Relaxed structures: HfZrGe2O8

In HfZrGe2O8, every Hf atom was replaced by Si, Nb or Sn. Each began in the structure of HfZrGe2O8, and the atoms and the lattice relaxed within its symmetry.

HfZrGe2O8 (P-42m), unstable to distortion according to a learned potential, relaxed in r2SCAN (VASP):
{"group": "P-42m", "cell": {"a": 4.841, "c": 5.415}, "sites": [["Ge", "2f", 0, 0.5, 0.5], ["Hf", "1a", 0, 0, 0], ["O", "4n", 0.2481, 0.2481, 0.1801], ["O", "4n", 0.2504, 0.2504, 0.6545], ["Zr", "1d", 0.5, 0.5, 0]]}

SiZrGe2O8 (P-42m), unstable to distortion according to a learned potential, relaxed in r2SCAN (VASP):
{"group": "P-42m", "cell": {"a": 4.624, "c": 5.581}, "sites": [["Ge", "2f", 0, 0.5, 0.5], ["O", "4n", 0.2171, 0.2171, 0.1489], ["O", "4n", 0.271, 0.271, 0.6451], ["Si", "1a", 0, 0, 0], ["Zr", "1d", 0.5, 0.5, 0]]}

SiZrGe2O8 (P-42m), unstable to distortion according to a learned potential, relaxed in PBEsol (VASP):
{"group": "P-42m", "cell": {"a": 4.641, "c": 5.453}, "sites": [["Ge", "2f", 0, 0.5, 0.5], ["O", "4n", 0.2176, 0.2176, 0.1545], ["O", "4n", 0.2733, 0.2733, 0.6514], ["Si", "1a", 0, 0, 0], ["Zr", "1d", 0.5, 0.5, 0]]}

NbZrGe2O8 (P-42m), unstable to distortion according to a learned potential, relaxed in PBEsol (VASP):
{"group": "P-42m", "cell": {"a": 4.905, "c": 5.284}, "sites": [["Ge", "2f", 0, 0.5, 0.5], ["Nb", "1a", 0, 0, 0], ["O", "4n", 0.2383, 0.2383, 0.1728], ["O", "4n", 0.2581, 0.2581, 0.6687], ["Zr", "1d", 0.5, 0.5, 0]]}

SnZrGe2O8 (P-42m), unstable to distortion according to a learned potential, relaxed in PBEsol (VASP):
{"group": "P-42m", "cell": {"a": 4.829, "c": 5.445}, "sites": [["Ge", "2f", 0, 0.5, 0.5], ["O", "4n", 0.2463, 0.2463, 0.1823], ["O", "4n", 0.2587, 0.2587, 0.6547], ["Sn", "1a", 0, 0, 0], ["Zr", "1d", 0.5, 0.5, 0]]}
